Tetragonal MgCoC4N4Se4 from first principles

MgCoC4N4Se4 was derived from HgCoC4N4Se4 (I-4) by replacing Hg by Mg.

Method
Structure relaxed by PBEsol in our DFT code. Also run on that structure: G0W0@r2SCAN (VASP). Relaxed separately: the machine-learned potential MACE-MPA-0.

Computing times, on virtual CPUs of a shared AMD EPYC server
Method | k-points | One run
PBEsol (our DFT code) | 7×7×7 | 2.2 min on 2 CPUs
r2SCAN (VASP) | 7×7×7 | not given
HISS (our DFT code) | 7×7×7 | 2.5 min on 16 CPUs
HSE06 (our DFT code) | 7×7×7 | 2.7 min on 16 CPUs
G0W0@r2SCAN (VASP) | 3×3×3 | not given
MACE-MPA-0 | n/a | under 1 s on 1 CPU
PBEsol+DMFT (w2dynamics) | 8×8×8 | not given
One run is the wall time to compute the 14-atom cell from scratch, at fixed geometry with those k-points, plus any analysis of its bands, orbitals and charges, which differs between methods. DMFT's k-points and times are for primitive cells, which can have fewer atoms, and one run covers its bands and all the iterations of its loop.

The G0W0@r2SCAN gap is rough, as its basis and k-mesh aren't fully converged. The formation energy's elemental references include diamond-cubic C. Bulk MgCoC4N4Se4 was computed with parallel spins. At its relaxed geometry under PBEsol, the lower of two antiparallel starts ends within 15 meV per magnetic atom, so the true order is left open.

Properties
Property | Method and value
Band gap (eV) | PBEsol gives 0.90, G0W0@r2SCAN gives 3.71
Formation energy (eV/atom) | PBEsol gives 0.219, MACE-MPA-0 gives 0.104
Spin moment per atom (μB) | PBEsol gives 0.21
Volume per atom (Å³) | PBEsol gives 21.04, MACE-MPA-0 gives 24.14

In PBEsol the valence edge is mainly Co d and Se p; the conduction edge is mainly Co d. Dynamical mean-field theory (PBEsol+DMFT in w2dynamics; U = 8.1 eV and J = 0.88 eV on Co d; a static U of 6 eV on N p and 3 eV on Se p) describes the paramagnet at 600 K. Such results depend on U and J, and a gap is typically 0.6 eV off. The paramagnet is an insulator, whose states are 27% Co d just below the gap and 66% just above. It has a gap of about 3.0 eV and unscreened d moments of up to 2.7 μB.

Stability
At 0 K, MACE-MPA-0 finds no imaginary vibration at the zone centre. In PBEsol it is unstable against its elements.

Structure
The crystal is tetragonal (I-4). Its primitive cell in fractional coordinates:
a, b, c = 8.21, 8.21, 8.21 Å; α, β, γ = 94.85°, 94.85°, 146.2°
C 0.1731 0.3908 0.3462
C 0.1731 0.8269 0.2176
C 0.0445 0.8269 0.6538
C 0.6092 0.9555 0.7824
N 0.0126 0.3403 0.4052
N 0.3926 0.9874 0.3277
N 0.9351 0.6074 0.5948
N 0.6597 0.0649 0.6723
Co 0.75 0.25 0.5
Se 0.4307 0.4775 0.2646
Se 0.8339 0.5693 0.0468
Se 0.2129 0.1661 0.7354
Se 0.5225 0.7871 0.9532
Mg 0 0 0